Relaxed structures: Ba2FeTaO6

Biaxial strain was applied to Ba2FeTaO6 in the (001) plane. Positive strain is tensile. The atoms and the rest of the lattice relaxed, so that the only stress is the imposed one.

Ba2FeTaO6 (P4/mmm), spin-polarized, not the ground state, relaxed in GAM (VASP):
{"group": "P4/mmm", "cell": {"a": 4.061, "c": 8.569}, "sites": [["Ba", "2g", 0, 0, 0.2714], ["Fe", "1d", 0.5, 0.5, 0.5], ["O", "2e", 0, 0.5, 0.5], ["O", "2f", 0, 0.5, 0], ["O", "2h", 0.5, 0.5, 0.2296], ["Ta", "1c", 0.5, 0.5, 0]]}

Ba2FeTaO6 (P4/mmm), spin-polarized, not the ground state, relaxed in BLYP (SIESTA):
{"group": "P4/mmm", "cell": {"a": 4.07, "c": 8.694}, "sites": [["Ba", "2g", 0, 0, 0.2715], ["Fe", "1d", 0.5, 0.5, 0.5], ["O", "2e", 0, 0.5, 0.5], ["O", "2f", 0, 0.5, 0], ["O", "2h", 0.5, 0.5, 0.2294], ["Ta", "1c", 0.5, 0.5, 0]]}

Ba2FeTaO6 (P4/mmm), -1.6% biaxial strain in the (001) plane, spin-polarized, not the ground state, relaxed in r2SCAN (VASP):
{"group": "P4/mmm", "cell": {"a": 3.96, "c": 8.462}, "sites": [["Ba", "2g", 0, 0, 0.2727], ["Fe", "1d", 0.5, 0.5, 0.5], ["O", "2e", 0, 0.5, 0.5], ["O", "2f", 0, 0.5, 0], ["O", "2h", 0.5, 0.5, 0.2337], ["Ta", "1c", 0.5, 0.5, 0]]}

Ba2FeTaO6 (P4/mmm), -1.6% biaxial strain in the (001) plane, spin-polarized, not the ground state, relaxed in PBEsol (VASP):
{"group": "P4/mmm", "cell": {"a": 3.918, "c": 8.414}, "sites": [["Ba", "2g", 0, 0, 0.2733], ["Fe", "1d", 0.5, 0.5, 0.5], ["O", "2e", 0, 0.5, 0.5], ["O", "2f", 0, 0.5, 0], ["O", "2h", 0.5, 0.5, 0.2353], ["Ta", "1c", 0.5, 0.5, 0]]}

Ba2FeTaO6 (P4/mmm), -1.6% biaxial strain in the (001) plane, spin-polarized, not the ground state, relaxed in GAM (VASP):
{"group": "P4/mmm", "cell": {"a": 3.995, "c": 8.74}, "sites": [["Ba", "2g", 0, 0, 0.2714], ["Fe", "1d", 0.5, 0.5, 0.5], ["O", "2e", 0, 0.5, 0.5], ["O", "2f", 0, 0.5, 0], ["O", "2h", 0.5, 0.5, 0.2268], ["Ta", "1c", 0.5, 0.5, 0]]}

Ba2FeTaO6 (P4/mmm), -1.6% biaxial strain in the (001) plane, spin-polarized, not the ground state, relaxed in BLYP (SIESTA):
{"group": "P4/mmm", "cell": {"a": 4.003, "c": 8.877}, "sites": [["Ba", "2g", 0, 0, 0.2715], ["Fe", "1d", 0.5, 0.5, 0.5], ["O", "2e", 0, 0.5, 0.5], ["O", "2f", 0, 0.5, 0], ["O", "2h", 0.5, 0.5, 0.2264], ["Ta", "1c", 0.5, 0.5, 0]]}

Ba2FeTaO6 (P4/mmm), -0.8% biaxial strain in the (001) plane, spin-polarized, not the ground state, relaxed in r2SCAN (VASP):
{"group": "P4/mmm", "cell": {"a": 3.992, "c": 8.389}, "sites": [["Ba", "2g", 0, 0, 0.2728], ["Fe", "1d", 0.5, 0.5, 0.5], ["O", "2e", 0, 0.5, 0.5], ["O", "2f", 0, 0.5, 0], ["O", "2h", 0.5, 0.5, 0.235], ["Ta", "1c", 0.5, 0.5, 0]]}

Ba2FeTaO6 (P4/mmm), -0.8% biaxial strain in the (001) plane, spin-polarized, not the ground state, relaxed in PBEsol (VASP):
{"group": "P4/mmm", "cell": {"a": 3.95, "c": 8.342}, "sites": [["Ba", "2g", 0, 0, 0.2734], ["Fe", "1d", 0.5, 0.5, 0.5], ["O", "2e", 0, 0.5, 0.5], ["O", "2f", 0, 0.5, 0], ["O", "2h", 0.5, 0.5, 0.2366], ["Ta", "1c", 0.5, 0.5, 0]]}

Ba2FeTaO6 (P4/mmm), -0.8% biaxial strain in the (001) plane, spin-polarized, not the ground state, relaxed in GAM (VASP):
{"group": "P4/mmm", "cell": {"a": 4.028, "c": 8.655}, "sites": [["Ba", "2g", 0, 0, 0.2713], ["Fe", "1d", 0.5, 0.5, 0.5], ["O", "2e", 0, 0.5, 0.5], ["O", "2f", 0, 0.5, 0], ["O", "2h", 0.5, 0.5, 0.2282], ["Ta", "1c", 0.5, 0.5, 0]]}

Ba2FeTaO6 (P4/mmm), -0.8% biaxial strain in the (001) plane, spin-polarized, not the ground state, relaxed in BLYP (SIESTA):
{"group": "P4/mmm", "cell": {"a": 4.036, "c": 8.789}, "sites": [["Ba", "2g", 0, 0, 0.2715], ["Fe", "1d", 0.5, 0.5, 0.5], ["O", "2e", 0, 0.5, 0.5], ["O", "2f", 0, 0.5, 0], ["O", "2h", 0.5, 0.5, 0.2278], ["Ta", "1c", 0.5, 0.5, 0]]}

Ba2FeTaO6 (P4/mmm), +0.8% biaxial strain in the (001) plane, spin-polarized, not the ground state, relaxed in r2SCAN (VASP):
{"group": "P4/mmm", "cell": {"a": 4.057, "c": 8.259}, "sites": [["Ba", "2g", 0, 0, 0.273], ["Fe", "1d", 0.5, 0.5, 0.5], ["O", "2e", 0, 0.5, 0.5], ["O", "2f", 0, 0.5, 0], ["O", "2h", 0.5, 0.5, 0.2371], ["Ta", "1c", 0.5, 0.5, 0]]}

Ba2FeTaO6 (P4/mmm), +0.8% biaxial strain in the (001) plane, spin-polarized, not the ground state, relaxed in PBEsol (VASP):
{"group": "P4/mmm", "cell": {"a": 4.013, "c": 8.214}, "sites": [["Ba", "2g", 0, 0, 0.2734], ["Fe", "1d", 0.5, 0.5, 0.5], ["O", "2e", 0, 0.5, 0.5], ["O", "2f", 0, 0.5, 0], ["O", "2h", 0.5, 0.5, 0.2388], ["Ta", "1c", 0.5, 0.5, 0]]}

Ba2FeTaO6 (P4/mmm), +0.8% biaxial strain in the (001) plane, spin-polarized, not the ground state, relaxed in GAM (VASP):
{"group": "P4/mmm", "cell": {"a": 4.093, "c": 8.494}, "sites": [["Ba", "2g", 0, 0, 0.2714], ["Fe", "1d", 0.5, 0.5, 0.5], ["O", "2e", 0, 0.5, 0.5], ["O", "2f", 0, 0.5, 0], ["O", "2h", 0.5, 0.5, 0.2309], ["Ta", "1c", 0.5, 0.5, 0]]}

Ba2FeTaO6 (P4/mmm), +0.8% biaxial strain in the (001) plane, spin-polarized, not the ground state, relaxed in BLYP (SIESTA):
{"group": "P4/mmm", "cell": {"a": 4.101, "c": 8.62}, "sites": [["Ba", "2g", 0, 0, 0.2715], ["Fe", "1d", 0.5, 0.5, 0.5], ["O", "2e", 0, 0.5, 0.5], ["O", "2f", 0, 0.5, 0], ["O", "2h", 0.5, 0.5, 0.2307], ["Ta", "1c", 0.5, 0.5, 0]]}

Ba2FeTaO6 (P4/mmm), +1.6% biaxial strain in the (001) plane, spin-polarized, not the ground state, relaxed in r2SCAN (VASP):
{"group": "P4/mmm", "cell": {"a": 4.089, "c": 8.198}, "sites": [["Ba", "2g", 0, 0, 0.2733], ["Fe", "1d", 0.5, 0.5, 0.5], ["O", "2e", 0, 0.5, 0.5], ["O", "2f", 0, 0.5, 0], ["O", "2h", 0.5, 0.5, 0.2381], ["Ta", "1c", 0.5, 0.5, 0]]}

Ba2FeTaO6 (P4/mmm), +1.6% biaxial strain in the (001) plane, spin-polarized, not the ground state, relaxed in PBEsol (VASP):
{"group": "P4/mmm", "cell": {"a": 4.045, "c": 8.153}, "sites": [["Ba", "2g", 0, 0, 0.2735], ["Fe", "1d", 0.5, 0.5, 0.5], ["O", "2e", 0, 0.5, 0.5], ["O", "2f", 0, 0.5, 0], ["O", "2h", 0.5, 0.5, 0.2399], ["Ta", "1c", 0.5, 0.5, 0]]}

Ba2FeTaO6 (P4/mmm), +1.6% biaxial strain in the (001) plane, spin-polarized, not the ground state, relaxed in GAM (VASP):
{"group": "P4/mmm", "cell": {"a": 4.125, "c": 8.422}, "sites": [["Ba", "2g", 0, 0, 0.2715], ["Fe", "1d", 0.5, 0.5, 0.5], ["O", "2e", 0, 0.5, 0.5], ["O", "2f", 0, 0.5, 0], ["O", "2h", 0.5, 0.5, 0.232], ["Ta", "1c", 0.5, 0.5, 0]]}

Ba2FeTaO6 (P4/mmm), +1.6% biaxial strain in the (001) plane, spin-polarized, not the ground state, relaxed in BLYP (SIESTA):
{"group": "P4/mmm", "cell": {"a": 4.134, "c": 8.546}, "sites": [["Ba", "2g", 0, 0, 0.2714], ["Fe", "1d", 0.5, 0.5, 0.5], ["O", "2e", 0, 0.5, 0.5], ["O", "2f", 0, 0.5, 0], ["O", "2h", 0.5, 0.5, 0.232], ["Ta", "1c", 0.5, 0.5, 0]]}

Ba2FeTaO6 (P4/mmm), +1.6% biaxial strain in the (001) plane, other dimensions held, spin-polarized, not the ground state, relaxed in r2SCAN (VASP):
{"group": "P4/mmm", "cell": {"a": 4.089, "c": 8.323}, "sites": [["Ba", "2g", 0, 0, 0.2732], ["Fe", "1d", 0.5, 0.5, 0.5], ["O", "2e", 0, 0.5, 0.5], ["O", "2f", 0, 0.5, 0], ["O", "2h", 0.5, 0.5, 0.2358], ["Ta", "1c", 0.5, 0.5, 0]]}

Ba2FeTaO6 (P4/mmm), +1.6% biaxial strain in the (001) plane, other dimensions held, spin-polarized, not the ground state, relaxed in PBEsol (VASP):
{"group": "P4/mmm", "cell": {"a": 4.045, "c": 8.277}, "sites": [["Ba", "2g", 0, 0, 0.2735], ["Fe", "1d", 0.5, 0.5, 0.5], ["O", "2e", 0, 0.5, 0.5], ["O", "2f", 0, 0.5, 0], ["O", "2h", 0.5, 0.5, 0.2373], ["Ta", "1c", 0.5, 0.5, 0]]}

Ba2FeTaO6 (P4/mmm), +1.6% biaxial strain in the (001) plane, other dimensions held, spin-polarized, not the ground state, relaxed in GAM (VASP):
{"group": "P4/mmm", "cell": {"a": 4.125, "c": 8.574}, "sites": [["Ba", "2g", 0, 0, 0.2712], ["Fe", "1d", 0.5, 0.5, 0.5], ["O", "2e", 0, 0.5, 0.5], ["O", "2f", 0, 0.5, 0], ["O", "2h", 0.5, 0.5, 0.2291], ["Ta", "1c", 0.5, 0.5, 0]]}

Ba2FeTaO6 (P4/mmm), +1.6% biaxial strain in the (001) plane, other dimensions held, spin-polarized, not the ground state, relaxed in BLYP (SIESTA):
{"group": "P4/mmm", "cell": {"a": 4.134, "c": 8.703}, "sites": [["Ba", "2g", 0, 0, 0.2713], ["Fe", "1d", 0.5, 0.5, 0.5], ["O", "2e", 0, 0.5, 0.5], ["O", "2f", 0, 0.5, 0], ["O", "2h", 0.5, 0.5, 0.2289], ["Ta", "1c", 0.5, 0.5, 0]]}
